Relaxed structures: LaPdZnGe2

In LaPdZnGe2, every Ge atom was replaced by Si or Pb. Each began in the structure of LaPdZnGe2, and the atoms and the lattice relaxed within its symmetry.

LaPdZnGe2 (I-4m2), relaxed in WC (Quantum ESPRESSO):
{"group": "I-4m2", "cell": {"a": 4.224, "c": 10.578}, "sites": [["Ge", "4e", 0, 0, 0.3816], ["La", "2a", 0, 0, 0], ["Pd", "2c", 0, 0.5, 0.25], ["Zn", "2d", 0, 0.5, 0.75]]}

LaPdZnGe2 (I-4m2), relaxed in OFR2 (VASP):
{"group": "I-4m2", "cell": {"a": 4.228, "c": 10.568}, "sites": [["Ge", "4e", 0, 0, 0.3816], ["La", "2a", 0, 0, 0], ["Pd", "2c", 0, 0.5, 0.25], ["Zn", "2d", 0, 0.5, 0.75]]}

LaPdZnGe2 (I-4m2), relaxed in optB88-vdW (CP2K):
{"group": "I-4m2", "cell": {"a": 4.322, "c": 10.799}, "sites": [["Ge", "4e", 0, 0, 0.3811], ["La", "2a", 0, 0, 0], ["Pd", "2c", 0, 0.5, 0.25], ["Zn", "2d", 0, 0.5, 0.75]]}

LaPdZnSi2 (I-4m2), relaxed in PBEsol (our DFT code):
{"group": "I-4m2", "cell": {"a": 4.15, "c": 10.282}, "sites": [["La", "2a", 0, 0, 0], ["Pd", "2c", 0, 0.5, 0.25], ["Si", "4e", 0, 0, 0.3834], ["Zn", "2d", 0, 0.5, 0.75]]}

LaPdZnSi2 (I-4m2), relaxed in WC (Quantum ESPRESSO):
{"group": "I-4m2", "cell": {"a": 4.159, "c": 10.291}, "sites": [["La", "2a", 0, 0, 0], ["Pd", "2c", 0, 0.5, 0.25], ["Si", "4e", 0, 0, 0.3834], ["Zn", "2d", 0, 0.5, 0.75]]}

LaPdZnSi2 (I-4m2), relaxed in r2SCAN+SOC (our DFT code):
{"group": "I-4m2", "cell": {"a": 4.2, "c": 10.32}, "sites": [["La", "2a", 0, 0, 0], ["Pd", "2c", 0, 0.5, 0.25], ["Si", "4e", 0, 0, 0.3833], ["Zn", "2d", 0, 0.5, 0.75]]}

LaPdZnSi2 (I-4m2), relaxed in OFR2 (VASP):
{"group": "I-4m2", "cell": {"a": 4.169, "c": 10.28}, "sites": [["La", "2a", 0, 0, 0], ["Pd", "2c", 0, 0.5, 0.25], ["Si", "4e", 0, 0, 0.3832], ["Zn", "2d", 0, 0.5, 0.75]]}

LaPdZnSi2 (I-4m2), relaxed in HSE06 (our DFT code):
{"group": "I-4m2", "cell": {"a": 4.189, "c": 10.365}, "sites": [["La", "2a", 0, 0, 0], ["Pd", "2c", 0, 0.5, 0.25], ["Si", "4e", 0, 0, 0.3841], ["Zn", "2d", 0, 0.5, 0.75]]}

LaPdZnSi2 (I-4m2), relaxed in optB88-vdW (CP2K):
{"group": "I-4m2", "cell": {"a": 4.239, "c": 10.413}, "sites": [["La", "2a", 0, 0, 0], ["Pd", "2c", 0, 0.5, 0.25], ["Si", "4e", 0, 0, 0.3841], ["Zn", "2d", 0, 0.5, 0.75]]}

LaPdZnPb2 (I-4m2), unstable to distortion according to a learned potential, relaxed in PBEsol (our DFT code):
{"group": "I-4m2", "cell": {"a": 4.527, "c": 11.752}, "sites": [["La", "2a", 0, 0, 0], ["Pb", "4e", 0, 0, 0.3757], ["Pd", "2c", 0, 0.5, 0.25], ["Zn", "2d", 0, 0.5, 0.75]]}

LaPdZnPb2 (I-4m2), unstable to distortion according to a learned potential, relaxed in WC (Quantum ESPRESSO):
{"group": "I-4m2", "cell": {"a": 4.529, "c": 11.761}, "sites": [["La", "2a", 0, 0, 0], ["Pb", "4e", 0, 0, 0.3758], ["Pd", "2c", 0, 0.5, 0.25], ["Zn", "2d", 0, 0.5, 0.75]]}

LaPdZnPb2 (I-4m2), unstable to distortion according to a learned potential, relaxed in r2SCAN+SOC (our DFT code):
{"group": "I-4m2", "cell": {"a": 4.56, "c": 11.849}, "sites": [["La", "2a", 0, 0, 0], ["Pb", "4e", 0, 0, 0.3756], ["Pd", "2c", 0, 0.5, 0.25], ["Zn", "2d", 0, 0.5, 0.75]]}

LaPdZnPb2 (I-4m2), unstable to distortion according to a learned potential, relaxed in OFR2 (VASP):
{"group": "I-4m2", "cell": {"a": 4.531, "c": 11.75}, "sites": [["La", "2a", 0, 0, 0], ["Pb", "4e", 0, 0, 0.3756], ["Pd", "2c", 0, 0.5, 0.25], ["Zn", "2d", 0, 0.5, 0.75]]}

LaPdZnPb2 (I-4m2), unstable to distortion according to a learned potential, relaxed in HSE06 (our DFT code):
{"group": "I-4m2", "cell": {"a": 4.581, "c": 11.8}, "sites": [["La", "2a", 0, 0, 0], ["Pb", "4e", 0, 0, 0.3757], ["Pd", "2c", 0, 0.5, 0.25], ["Zn", "2d", 0, 0.5, 0.75]]}

LaPdZnPb2 (I-4m2), unstable to distortion according to a learned potential, relaxed in optB88-vdW (CP2K):
{"group": "I-4m2", "cell": {"a": 4.654, "c": 11.958}, "sites": [["La", "2a", 0, 0, 0], ["Pb", "4e", 0, 0, 0.3758], ["Pd", "2c", 0, 0.5, 0.25], ["Zn", "2d", 0, 0.5, 0.75]]}

LaPdZnSi2 (I-4m2), held on the lattice of LaPdZnGe2, relaxed in r2SCAN (our DFT code):
{"group": "I-4m2", "cell": {"a": 4.266, "c": 10.631}, "sites": [["La", "2a", 0, 0, 0], ["Pd", "2c", 0, 0.5, 0.25], ["Si", "4e", 0, 0, 0.3832], ["Zn", "2d", 0, 0.5, 0.75]]}

LaPdZnSi2 (I-4m2), held on the lattice of LaPdZnGe2, relaxed in PBEsol (our DFT code):
{"group": "I-4m2", "cell": {"a": 4.218, "c": 10.569}, "sites": [["La", "2a", 0, 0, 0], ["Pd", "2c", 0, 0.5, 0.25], ["Si", "4e", 0, 0, 0.3832], ["Zn", "2d", 0, 0.5, 0.75]]}

LaPdZnSi2 (I-4m2), held on the lattice of LaPdZnGe2, relaxed in WC (Quantum ESPRESSO):
{"group": "I-4m2", "cell": {"a": 4.223, "c": 10.577}, "sites": [["La", "2a", 0, 0, 0], ["Pd", "2c", 0, 0.5, 0.25], ["Si", "4e", 0, 0, 0.3832], ["Zn", "2d", 0, 0.5, 0.75]]}

LaPdZnSi2 (I-4m2), held on the lattice of LaPdZnGe2, relaxed in r2SCAN+SOC (our DFT code):
{"group": "I-4m2", "cell": {"a": 4.266, "c": 10.624}, "sites": [["La", "2a", 0, 0, 0], ["Pd", "2c", 0, 0.5, 0.25], ["Si", "4e", 0, 0, 0.3832], ["Zn", "2d", 0, 0.5, 0.75]]}

LaPdZnSi2 (I-4m2), held on the lattice of LaPdZnGe2, relaxed in OFR2 (VASP):
{"group": "I-4m2", "cell": {"a": 4.228, "c": 10.568}, "sites": [["La", "2a", 0, 0, 0], ["Pd", "2c", 0, 0.5, 0.25], ["Si", "4e", 0, 0, 0.3831], ["Zn", "2d", 0, 0.5, 0.75]]}

LaPdZnSi2 (I-4m2), held on the lattice of LaPdZnGe2, relaxed in HSE06 (our DFT code):
{"group": "I-4m2", "cell": {"a": 4.255, "c": 10.677}, "sites": [["La", "2a", 0, 0, 0], ["Pd", "2c", 0, 0.5, 0.25], ["Si", "4e", 0, 0, 0.3843], ["Zn", "2d", 0, 0.5, 0.75]]}

LaPdZnSi2 (I-4m2), held on the lattice of LaPdZnGe2, relaxed in optB88-vdW (CP2K):
{"group": "I-4m2", "cell": {"a": 4.322, "c": 10.799}, "sites": [["La", "2a", 0, 0, 0], ["Pd", "2c", 0, 0.5, 0.25], ["Si", "4e", 0, 0, 0.3841], ["Zn", "2d", 0, 0.5, 0.75]]}
